Relaxed structures: Cu2SiS3

In Cu2SiS3, one S atom in 18 (next to 3 Cu and 1 Si) was replaced by Br or Te. All runs used one cell of 36 atoms, in which the atoms and the lattice relaxed.

Br substituting for S (next to 3 Cu and 1 Si) in Cu2SiS3 (Cmc21), 1 in 18, spin-polarized, relaxed in HSE06:
36
Lattice="-5.5303 -3.3071 6.2145 5.5217 -3.3077 6.2065 -0.0047 6.3419 6.0678" pbc="T T T"
Si 0.008 2.093 2.841
Cu -1.722 -1.084 3.102
Cu 1.7 -1.055 3.111
S -0.029 2.207 5.072
S -1.731 -1.286 5.419
S 1.727 -1.341 5.42
Cu 1.782 0.901 5.768
Si -0.001 4.299 5.828
Si -0.02 -2.323 6.073
Cu -1.744 0.923 6.149
Cu 3.741 -2.265 6.157
Cu -3.724 -2.246 6.185
S -0.006 4.157 7.994
S -0.033 -2.361 8.338
S -3.756 -2.18 8.497
S 3.784 -2.205 8.456
S -1.774 1.029 8.45
Br 1.661 1.063 8.484
Si -0.011 -4.418 9.127
Cu -3.732 2.048 9.157
Cu 4.038 2.169 9.237
Si -0.246 2.273 9.221
Cu -1.81 -1.123 9.305
Cu 1.829 -1.502 9.381
S -0.009 -4.364 11.388
S -3.755 1.917 11.447
S 3.722 1.892 11.451
S 1.771 -1.358 11.631
S -1.766 -1.321 11.611
S -0.026 1.94 11.579
Si -0.01 -2.33 12.17
Cu -1.902 0.878 12.39
Cu 1.844 0.851 12.376
S 0.013 -2.483 14.412
S -1.811 0.973 14.683
S 1.768 0.957 14.674

Br substituting for S (next to 3 Cu and 1 Si) in Cu2SiS3 (Cmc21), 1 in 18, spin-polarized, relaxed in PBEsol:
36
Lattice="-5.4311 -3.2364 6.1448 5.426 -3.2351 6.141 -0.0013 6.2183 6.0091" pbc="T T T"
Si 0.01 2.03 2.821
Cu -1.685 -1.098 3.068
Cu 1.696 -1.04 3.084
S -0.023 2.12 5.063
S 1.744 -1.251 5.337
S -1.739 -1.212 5.33
Cu 1.742 0.928 5.817
Si 0.013 4.239 5.764
Si -0.011 -2.246 6.004
Cu -3.658 -2.178 6.115
Cu 3.675 -2.188 6.11
Cu -1.703 0.935 6.073
S 0.024 4.132 7.94
S -0.029 -2.272 8.268
S -1.778 0.955 8.319
S -3.642 -2.167 8.374
S 3.672 -2.194 8.36
Br 1.661 1.021 8.375
Si -0.001 -4.351 9.033
Cu -3.661 1.974 9.059
Cu 3.899 2.091 9.144
Cu -1.771 -1.131 9.198
Si -0.315 2.268 9.163
Cu 1.783 -1.413 9.26
S -0.002 -4.325 11.3
S -3.621 1.92 11.304
S 3.619 1.902 11.331
S -1.775 -1.253 11.452
S 1.793 -1.294 11.474
S 0.002 1.87 11.48
Si -0.005 -2.26 12.041
Cu 1.831 0.836 12.256
Cu -1.846 0.874 12.26
S 0.009 -2.38 14.288
S -1.816 0.923 14.503
S 1.797 0.897 14.5

Br substituting for S (next to 3 Cu and 1 Si) in Cu2SiS3 (Cmc21), 1 in 18, spin-polarized, relaxed in r2SCAN:
36
Lattice="-5.4762 -3.2709 6.189 5.4716 -3.2702 6.1854 -0.0016 6.2751 6.0472" pbc="T T T"
Si 0.01 2.061 2.838
Cu -1.714 -1.086 3.091
Cu 1.705 -1.047 3.101
S -0.027 2.157 5.08
S 1.735 -1.296 5.381
S -1.732 -1.246 5.38
Cu 1.764 0.914 5.779
Si 0.006 4.266 5.817
Si -0.015 -2.285 6.051
Cu 3.702 -2.222 6.148
Cu -1.722 0.931 6.12
Cu -3.686 -2.208 6.16
S 0.006 4.148 7.983
S -0.028 -2.315 8.32
S -3.695 -2.173 8.445
S 3.728 -2.197 8.42
S -1.777 0.99 8.392
Br 1.671 1.033 8.43
Si -0.004 -4.384 9.104
Cu -3.697 2.008 9.129
Cu 3.984 2.137 9.218
Si -0.273 2.258 9.195
Cu 1.808 -1.48 9.345
Cu -1.787 -1.129 9.261
S -0.005 -4.348 11.371
S -3.684 1.914 11.396
S 3.671 1.895 11.412
S -1.766 -1.286 11.542
S -0.011 1.9 11.549
S 1.782 -1.325 11.57
Si -0.006 -2.294 12.131
Cu 1.836 0.844 12.337
Cu -1.871 0.872 12.345
S 0.013 -2.426 14.378
S -1.808 0.944 14.612
S 1.782 0.922 14.608

Br substituting for S (next to 3 Cu and 1 Si) in Cu2SiS3 (Cmc21), 1 in 18, spin-polarized, relaxed in r2SCAN+D4:
36
Lattice="-5.4511 -3.2579 6.1676 5.4441 -3.2588 6.1609 -0.0041 6.2415 6.0193" pbc="T T T"
Si 0.011 2.049 2.826
Cu -1.704 -1.075 3.08
Cu 1.691 -1.042 3.091
S -0.028 2.142 5.06
S 1.727 -1.293 5.359
S -1.729 -1.241 5.358
Cu 1.747 0.907 5.775
Si 0.002 4.245 5.787
Si -0.018 -2.279 6.028
Cu -3.672 -2.197 6.139
Cu 3.686 -2.214 6.122
Cu -1.709 0.925 6.098
S 0.003 4.126 7.947
S -0.032 -2.307 8.287
S -3.673 -2.169 8.412
S 3.703 -2.191 8.384
S -1.765 0.98 8.361
Br 1.672 1.016 8.391
Si -0.007 -4.371 9.069
Cu -3.678 1.992 9.089
Cu -1.777 -1.129 9.229
Cu 3.946 2.111 9.169
Si -0.265 2.245 9.164
Cu 1.794 -1.461 9.303
S -0.007 -4.338 11.327
S -3.667 1.902 11.346
S 3.642 1.88 11.36
S -1.765 -1.288 11.498
S 1.777 -1.326 11.523
S -0.017 1.874 11.501
Si -0.008 -2.29 12.083
Cu 1.824 0.83 12.286
Cu -1.871 0.858 12.298
S 0.012 -2.42 14.322
S 1.774 0.908 14.546
S -1.812 0.929 14.554

Te substituting for S (next to 3 Cu and 1 Si) in Cu2SiS3 (Cmc21), 1 in 18, relaxed in HSE06:
36
Lattice="-5.561 -3.22 6.0991 5.5601 -3.2408 6.0875 -0.0185 6.4746 6.1005" pbc="T T T"
Si -0.003 2.145 2.86
Cu 1.776 -1.066 3.001
Cu -1.836 -1.058 3.078
S -0.029 2.277 5.1
S 1.767 -1.227 5.297
S -1.772 -1.145 5.377
Cu 1.808 1.036 5.813
Si -0.011 -2.142 5.921
Si -0.026 4.322 5.939
Cu -3.77 -2.17 6.097
Cu 3.765 -2.176 6.077
Cu -1.788 1.063 6.127
S -0.017 -2.242 8.17
S -0.076 4.253 8.186
Te 1.895 1.096 8.338
S -3.794 -2.053 8.404
S 3.825 -2.12 8.373
S -1.886 1.232 8.423
Si -0.015 -4.285 8.954
Si -0.132 2.215 9.003
Cu -1.805 -0.993 9.092
Cu 1.823 -1.287 9.209
Cu -3.849 2.251 9.186
Cu 3.983 2.29 9.214
S -0.001 -4.195 11.204
S -0.07 2.286 11.252
S -1.725 -1.137 11.392
S 1.78 -1.173 11.484
S -3.821 2.08 11.483
S 3.782 2.073 11.475
Si 0.006 -2.149 11.998
Cu -1.834 1.045 12.205
Cu 1.763 1.065 12.171
S 0.019 -2.274 14.244
S -1.788 1.203 14.502
S 1.723 1.198 14.486

Te substituting for S (next to 3 Cu and 1 Si) in Cu2SiS3 (Cmc21), 1 in 18, relaxed in PBEsol:
36
Lattice="-5.4636 -3.1624 6.0518 5.4603 -3.1773 6.041 -0.0146 6.3418 6.0474" pbc="T T T"
Si -0.005 2.075 2.84
Cu 1.751 -1.067 2.979
Cu -1.81 -1.063 3.061
S -0.028 2.173 5.086
S 1.784 -1.168 5.227
S -1.787 -1.09 5.31
Cu 1.785 1.027 5.768
Si -0.007 -2.083 5.88
Si -0.018 4.246 5.897
Cu 3.699 -2.117 6.038
Cu -3.706 -2.113 6.052
Cu -1.758 1.057 6.08
S -0.027 -2.156 8.137
S -0.066 4.212 8.148
S -3.684 -2.063 8.309
S 3.709 -2.125 8.285
Te 1.895 1.049 8.258
S -1.895 1.163 8.327
Si -0.02 -4.221 8.892
Si -0.142 2.157 8.942
Cu -1.781 -0.994 9.019
Cu 1.783 -1.294 9.147
Cu -3.784 2.186 9.115
Cu 3.944 2.232 9.157
S -0.004 -4.17 11.151
S -0.057 2.186 11.199
S -1.741 -1.078 11.271
S 1.788 -1.117 11.37
S -3.705 2.07 11.361
S 3.676 2.063 11.366
Si 0 -2.095 11.906
Cu -1.8 1.04 12.106
Cu 1.736 1.056 12.077
S 0.029 -2.202 14.156
S 1.735 1.13 14.342
S -1.796 1.129 14.357

Te substituting for S (next to 3 Cu and 1 Si) in Cu2SiS3 (Cmc21), 1 in 18, relaxed in r2SCAN:
36
Lattice="-5.5103 -3.1906 6.0853 5.507 -3.2083 6.0731 -0.0171 6.4037 6.0817" pbc="T T T"
Si -0.004 2.107 2.853
Cu 1.766 -1.067 2.993
Cu -1.824 -1.063 3.076
S -0.029 2.217 5.101
S 1.775 -1.195 5.264
S -1.778 -1.117 5.348
Cu 1.797 1.033 5.8
Si -0.008 -2.11 5.911
Si -0.023 4.284 5.928
Cu -3.734 -2.14 6.083
Cu 3.726 -2.144 6.069
Cu -1.776 1.061 6.11
S -0.022 -2.199 8.169
S -0.071 4.235 8.182
S 3.766 -2.126 8.338
Te 1.884 1.071 8.305
S -3.738 -2.06 8.363
S -1.888 1.19 8.382
Si -0.017 -4.256 8.94
Si -0.145 2.186 8.991
Cu -1.795 -0.999 9.069
Cu 1.804 -1.292 9.191
Cu -3.81 2.212 9.164
Cu 3.956 2.255 9.197
S -0.005 -4.187 11.201
S -1.734 -1.106 11.343
S -0.064 2.229 11.25
S 1.78 -1.145 11.439
S -3.762 2.073 11.434
S 3.728 2.068 11.433
Si 0.001 -2.118 11.973
Cu 1.751 1.059 12.147
Cu -1.819 1.042 12.174
S 0.025 -2.234 14.225
S -1.789 1.162 14.446
S 1.727 1.157 14.434

Te substituting for S (next to 3 Cu and 1 Si) in Cu2SiS3 (Cmc21), 1 in 18, relaxed in r2SCAN+D4:
36
Lattice="-5.4861 -3.1763 6.0645 5.4799 -3.1899 6.0517 -0.015 6.3697 6.0599" pbc="T T T"
Si -0.002 2.095 2.843
Cu 1.755 -1.06 2.983
Cu -1.816 -1.059 3.068
S -0.031 2.202 5.082
S 1.77 -1.19 5.245
S -1.776 -1.11 5.329
Cu 1.787 1.027 5.778
Si -0.01 -2.1 5.891
Si -0.021 4.259 5.907
Cu 3.711 -2.132 6.048
Cu -3.719 -2.131 6.062
Cu -1.765 1.053 6.091
S -0.024 -2.184 8.139
S -0.07 4.218 8.15
S -3.717 -2.053 8.332
S 3.744 -2.117 8.308
Te 1.882 1.064 8.277
S -1.885 1.183 8.352
Si -0.02 -4.232 8.91
Cu -1.787 -0.994 9.036
Si -0.143 2.175 8.959
Cu -3.796 2.202 9.135
Cu 1.793 -1.289 9.161
Cu 3.942 2.247 9.168
S -0.007 -4.168 11.161
S -0.063 2.211 11.208
S -1.73 -1.101 11.301
S 1.777 -1.138 11.399
S -3.74 2.061 11.395
S 3.705 2.057 11.393
Si 0.001 -2.109 11.933
Cu -1.809 1.033 12.132
Cu 1.741 1.053 12.105
S 0.025 -2.22 14.176
S -1.787 1.155 14.395
S 1.723 1.151 14.382
